Relaxed structures: CdSnSeTe

In CdSnSeTe, every Sn atom was replaced by Ge or Pb. Each began in the structure of CdSnSeTe, and the atoms and the lattice relaxed within its symmetry.

CdSnSeTe (P3m1), relaxed in r2SCAN+D3(BJ):
{"group": "P3m1", "cell": {"a": 4.286, "c": 16.356}, "sites": [["Cd", "1b", "1/3", "2/3", 0.5945], ["Cd", "1c", "2/3", "1/3", 0.8435], ["Se", "1a", 0, 0, 0.8958], ["Se", "1c", "2/3", "1/3", 0.3439], ["Sn", "1b", "1/3", "2/3", 0.4205], ["Sn", "1c", "2/3", "1/3", 0.0683], ["Te", "1a", 0, 0, 0.1686], ["Te", "1c", "2/3", "1/3", 0.6648]]}

CdGeSeTe (P3m1), unstable to distortion according to a learned potential, relaxed in rVV10:
{"group": "P3m1", "cell": {"a": 4.215, "c": 16.15}, "sites": [["Cd", "1b", "1/3", "2/3", 0.5814], ["Cd", "1c", "2/3", "1/3", 0.8463], ["Ge", "1b", "1/3", "2/3", 0.4135], ["Ge", "1c", "2/3", "1/3", 0.0731], ["Se", "1a", 0, 0, 0.9115], ["Se", "1c", "2/3", "1/3", 0.3432], ["Te", "1a", 0, 0, 0.1662], ["Te", "1c", "2/3", "1/3", 0.6649]]}

CdPbSeTe (P3m1), relaxed in r2SCAN+D3(BJ):
{"group": "P3m1", "cell": {"a": 4.363, "c": 16.41}, "sites": [["Cd", "1b", "1/3", "2/3", 0.601], ["Cd", "1c", "2/3", "1/3", 0.845], ["Pb", "1b", "1/3", "2/3", 0.4201], ["Pb", "1c", "2/3", "1/3", 0.0687], ["Se", "1a", 0, 0, 0.8905], ["Se", "1c", "2/3", "1/3", 0.3401], ["Te", "1a", 0, 0, 0.1706], ["Te", "1c", "2/3", "1/3", 0.664]]}

CdPbSeTe (P3m1), relaxed in rVV10:
{"group": "P3m1", "cell": {"a": 4.43, "c": 16.44}, "sites": [["Cd", "1b", "1/3", "2/3", 0.5998], ["Cd", "1c", "2/3", "1/3", 0.8468], ["Pb", "1b", "1/3", "2/3", 0.4162], ["Pb", "1c", "2/3", "1/3", 0.0686], ["Se", "1a", 0, 0, 0.8973], ["Se", "1c", "2/3", "1/3", 0.3334], ["Te", "1a", 0, 0, 0.1727], ["Te", "1c", "2/3", "1/3", 0.6652]]}

CdPbSeTe (P3m1), held on the lattice of CdSnSeTe, relaxed in r2SCAN+D3(BJ):
{"group": "P3m1", "cell": {"a": 4.287, "c": 16.348}, "sites": [["Cd", "1b", "1/3", "2/3", 0.5978], ["Cd", "1c", "2/3", "1/3", 0.8441], ["Pb", "1b", "1/3", "2/3", 0.4189], ["Pb", "1c", "2/3", "1/3", 0.0684], ["Se", "1a", 0, 0, 0.8954], ["Se", "1c", "2/3", "1/3", 0.3364], ["Te", "1a", 0, 0, 0.1732], ["Te", "1c", "2/3", "1/3", 0.6657]]}

CdPbSeTe (P3m1), held on the lattice of CdSnSeTe, relaxed in rVV10:
{"group": "P3m1", "cell": {"a": 4.365, "c": 16.384}, "sites": [["Cd", "1b", "1/3", "2/3", 0.5976], ["Cd", "1c", "2/3", "1/3", 0.8462], ["Pb", "1b", "1/3", "2/3", 0.4158], ["Pb", "1c", "2/3", "1/3", 0.0676], ["Se", "1a", 0, 0, 0.9011], ["Se", "1c", "2/3", "1/3", 0.3308], ["Te", "1a", 0, 0, 0.1742], ["Te", "1c", "2/3", "1/3", 0.6667]]}
